Tetragonal Mn2GeS4 from first principles

Mn2GeS4 was modelled from Mn2GeSe4 (I-42m) by replacing Se by S.

Method
Our DFT code relaxed the cell in PBEsol, with our DFT code's soft PAW datasets, plane waves to 420 eV, Gaussian smearing of 0.02 eV. That geometry also served for G0W0@r2SCAN (VASP).

Computing times, on virtual CPUs of a shared AMD EPYC server
Method | k-points | One run
PBEsol (our DFT code) | 7×7×7 | 89 s on 1 CPU
r2SCAN (our DFT code) | 7×7×7 | 66 s on 1 CPU
TASK (GPAW) | 7×7×7 | not given
G0W0@r2SCAN (VASP) | 4×4×4 | not given
evGW@r2SCAN (VASP) | 4×4×4 | not given
PBEsol+DMFT (w2dynamics) | 8×8×8 | not given
One run is the wall time to compute the 7-atom cell from scratch, at fixed geometry with those k-points, plus any analysis of its bands, orbitals and charges, which differs between methods. DMFT's k-points and times are for primitive cells, which can have fewer atoms, and one run covers its bands and all the iterations of its loop.

The G0W0@r2SCAN gap is rough, as its basis and k-mesh aren't fully converged. The formation energy's elemental references include antiferromagnetic fcc Mn and the S8 molecule. Bulk Mn2GeS4 was computed with one antiparallel order, which can lower its symmetry. At its relaxed geometry under PBEsol, the parallel order ends about 370 meV per magnetic atom higher, and no other order was tried.

Structure
The crystal is tetragonal (I-42m). Its primitive cell in JSON:
{"lattice_angstrom": [[-2.6321, 2.6321, 5.1951], [2.6321, -2.6321, 5.1951], [2.6321, 2.6321, -5.1951]], "species": ["Mn", "Mn", "Ge", "S", "S", "S", "S"], "fractional": [[0.25, 0.75, 0.5], [0.75, 0.25, 0.5], [0.0, 0.0, 0.0], [0.8665, 0.3704, 0.0], [0.6296, 0.6296, 0.496], [0.3704, 0.8665, 0.0], [0.1335, 0.1335, 0.504]]}

Properties
Band gap (eV): PBEsol gives 0.88, G0W0@r2SCAN gives 2.70
Formation energy (eV/atom): PBEsol gives −0.468
Volume per atom (Å³): PBEsol gives 20.57
Bulk modulus (GPa): PBEsol gives 31

In PBEsol the gap is indirect; the valence edge is mainly Mn d and S p; the conduction edge is mainly Mn d. evGW@r2SCAN tends to overestimate gaps. The self-consistent evGW@r2SCAN in the program VASP gives a band gap of 3.45 eV. r2SCAN in our DFT code disagrees on the formation energy, giving −0.845 eV/atom. The machine-learned potential SevenNet-l3i5 disagrees on the volume per atom, giving 23.99 Å³. The hybrid HSE06 in the program VASP has no result, as it relaxes the parent to another structure. The hybrid SCAN0 in the program VASP has no result, as it relaxes the parent to another structure. Dynamical mean-field theory (PBEsol+DMFT in w2dynamics; U = 6 eV and J = 0.76 eV on Mn d; a static U of 3 eV on S p) describes the paramagnet at 600 K. Such results depend on U and J, and a gap is typically 0.6 eV off. The paramagnet is an insulator, whose states are 44% Mn d just below the gap and 24% just above. It has a gap of about 1.6 eV and unscreened d moments of up to 4.6 μB.

Stability
At 0 K, PBEsol finds no imaginary vibration at the zone centre.